Relaxed structures: Cu2ZnSiTe4

In Cu2ZnSiTe4, one Cu atom in 8 was replaced by Ag or Pb. All runs used one cell of 32 atoms, in which the atoms and the lattice relaxed.

Ag substituting for Cu in Cu2ZnSiTe4 (I-42m), 1 in 8, relaxed in r2SCAN:
{"group": "I-4", "cell": {"a": 8.492, "c": 23.953}, "sites": [["Ag", "2b", 0, 0, 0.5], ["Cu", "2a", 0, 0, 0], ["Cu", "2c", 0, 0.5, 0.25], ["Cu", "2d", 0, 0.5, 0.75], ["Cu", "4e", 0, 0, 0.2524], ["Cu", "4f", 0, 0.5, 0.5014], ["Si", "8g", 0.2471, 0.7525, 0.1263], ["Te", "8g", 0.0083, 0.2491, 0.9395], ["Te", "8g", 0.0084, 0.7531, 0.1918], ["Te", "8g", 0.0088, 0.2627, 0.4352], ["Te", "8g", 0.0089, 0.7484, 0.6894], ["Zn", "8g", 0.247, 0.7522, 0.8734]]}

Ag substituting for Cu in Cu2ZnSiTe4 (I-42m), 1 in 8, relaxed in PBEsol:
{"group": "I-4", "cell": {"a": 8.442, "c": 23.663}, "sites": [["Ag", "2b", 0, 0, 0.5], ["Cu", "2a", 0, 0, 0], ["Cu", "2c", 0, 0.5, 0.25], ["Cu", "2d", 0, 0.5, 0.75], ["Cu", "4e", 0, 0, 0.2525], ["Cu", "4f", 0, 0.5, 0.5015], ["Si", "8g", 0.2473, 0.7525, 0.1262], ["Te", "8g", 0.0071, 0.249, 0.9402], ["Te", "8g", 0.0074, 0.2625, 0.436], ["Te", "8g", 0.0074, 0.7529, 0.1924], ["Te", "8g", 0.0075, 0.7483, 0.6899], ["Zn", "8g", 0.2469, 0.7524, 0.8735]]}

Ag substituting for Cu in Cu2ZnSiTe4 (I-42m), 1 in 8, relaxed in HSE06:
{"group": "I-4", "cell": {"a": 8.509, "c": 24.141}, "sites": [["Ag", "2b", 0, 0, 0.5], ["Cu", "2a", 0, 0, 0], ["Cu", "2c", 0, 0.5, 0.25], ["Cu", "2d", 0, 0.5, 0.75], ["Cu", "4e", 0, 0, 0.2523], ["Cu", "4f", 0, 0.5, 0.5017], ["Si", "8g", 0.2472, 0.7522, 0.1263], ["Te", "8g", 0.0106, 0.7529, 0.1908], ["Te", "8g", 0.0108, 0.2488, 0.9385], ["Te", "8g", 0.0108, 0.2619, 0.4348], ["Te", "8g", 0.0113, 0.7485, 0.6886], ["Zn", "8g", 0.2474, 0.752, 0.8734]]}

Pb substituting for Cu in Cu2ZnSiTe4 (I-42m), 1 in 8, relaxed in r2SCAN:
{"group": "I-4", "cell": {"a": 8.597, "c": 24.217}, "sites": [["Cu", "2a", 0, 0, 0], ["Cu", "2c", 0, 0.5, 0.25], ["Cu", "2d", 0, 0.5, 0.75], ["Cu", "4e", 0, 0, 0.2555], ["Cu", "4f", 0, 0.5, 0.504], ["Pb", "2b", 0, 0, 0.5], ["Si", "8g", 0.2411, 0.2438, 0.871], ["Te", "8g", 0.006, 0.2473, 0.9393], ["Te", "8g", 0.0062, 0.2853, 0.4269], ["Te", "8g", 0.0064, 0.7569, 0.1949], ["Te", "8g", 0.0079, 0.7461, 0.6896], ["Zn", "8g", 0.237, 0.754, 0.87]]}

Pb substituting for Cu in Cu2ZnSiTe4 (I-42m), 1 in 8, relaxed in PBEsol:
{"group": "I-4", "cell": {"a": 8.543, "c": 23.912}, "sites": [["Cu", "2a", 0, 0, 0], ["Cu", "2c", 0, 0.5, 0.25], ["Cu", "2d", 0, 0.5, 0.75], ["Cu", "4e", 0, 0, 0.2557], ["Cu", "4f", 0, 0.5, 0.5046], ["Pb", "2b", 0, 0, 0.5], ["Si", "8g", 0.2411, 0.2441, 0.8711], ["Te", "8g", 0.005, 0.2878, 0.4273], ["Te", "8g", 0.0053, 0.2469, 0.94], ["Te", "8g", 0.0058, 0.7567, 0.1956], ["Te", "8g", 0.0064, 0.7459, 0.6901], ["Zn", "8g", 0.2368, 0.7545, 0.8701]]}
